Tetragonal Sc2MnCdC from first principles

Sc2MnCdC was derived from Sc2MnAuC (P4/mmm) by replacing Au by Cd.

How was it computed?
PBEsol: plane-wave DFT (VASP), gave the structure
HSE06: hybrid DFT (our DFT code), at the PBEsol geometry
PET-OMat-S: machine-learned potential, relaxed for itself
r2SCAN: meta-GGA DFT (our DFT code), relaxed for itself

Computing times, on virtual CPUs of a shared AMD EPYC server
Method | k-points | One run
PBEsol (VASP) | 8×8×10 | not given
r2SCAN (our DFT code) | 8×8×10 | 52 s on 1 CPU
HSE06 (our DFT code) | 7×7×8 | 40 s on 4 CPUs
HSE03 (our DFT code) | 7×7×8 | 36 s on 4 CPUs
PET-OMat-S | n/a | under 1 s on 1 CPU
PBEsol+DMFT (w2dynamics) | 14×12×12 | not given
One run is the wall time to compute the 5-atom cell from scratch, at fixed geometry with those k-points, plus any analysis of its bands, orbitals and charges, which differs between methods. DMFT's k-points and times are for primitive cells, which can have fewer atoms, and one run covers its bands and all the iterations of its loop.

The properties listed below are for a state without spin. A further run found that under PBEsol a magnetic state lies lower, so the missing moment comes from the set-up and isn't that functional's prediction. Bulk Sc2MnCdC was computed without spin, since parallel spins gain little or nothing in it. At its relaxed geometry under PBEsol, an antiparallel start keeps its moments and ends about 20 meV per magnetic atom lower, so the moment, gap and stability given are not the ground state's. The formation energy's elemental references include diamond-cubic C and antiferromagnetic fcc Mn. HSE06 tends to make a metal's bands too wide and its moments too large, so a GGA is often nearer to measurement. The density of states is a broadened average over interpolated bands, and can be 20% or more from the value at the Fermi level itself.

What does the calculation predict?
Property | PBEsol | HSE06 | PET-OMat-S | r2SCAN
Formation energy (eV/atom) | −0.395 | n/a | −0.390 | −0.366
Volume per atom (Å³) | 15.51 | n/a | 16.11 | 15.88
Bulk modulus (GPa) | n/a | n/a | 104 | 129
Density of states at E_F (states/eV per atom) | 0.68 | 0.40 | n/a | 0.50
Shear modulus (GPa) | n/a | n/a | 71 | 83
Debye temperature from elasticity (K) | n/a | n/a | 466 | 504
Highest phonon at Γ (cm⁻¹) | 726 | n/a | 682 | 695

It has no band gap in PBEsol, and the states at the Fermi level are mainly Mn d and Sc d. It has none in HSE06 or HSE03 either. Dynamical mean-field theory (PBEsol+DMFT in w2dynamics; U = 6 eV and J = 0.76 eV on Mn d) describes the paramagnet at 600 K. Such results depend on U and J. The paramagnet is a metal whose quasiparticles are damped, so its mass enhancement is rough. It has a mass enhancement of 1.9 and unscreened d moments of up to 1.2 μB.

What is known of its stability?
At 0 K, PBEsol finds no imaginary vibration at the zone centre, though PET-OMat-S finds it unstable, with imaginary vibration in a supercell of 80 atoms (down to 31i cm⁻¹).

Where are the atoms?
data_Sc2MnCdC
_symmetry_space_group_name_H-M 'P4/mmm'
_symmetry_Int_Tables_number 123
_cell_length_a 4.569
_cell_length_b 4.569
_cell_length_c 3.715
_cell_angle_alpha 90
_cell_angle_beta 90
_cell_angle_gamma 90
loop_
_atom_site_label
_atom_site_fract_x
_atom_site_fract_y
_atom_site_fract_z
C1 0 0 0.5
Sc1 0 0.5 0.5
Mn1 0 0 0
Cd1 0.5 0.5 0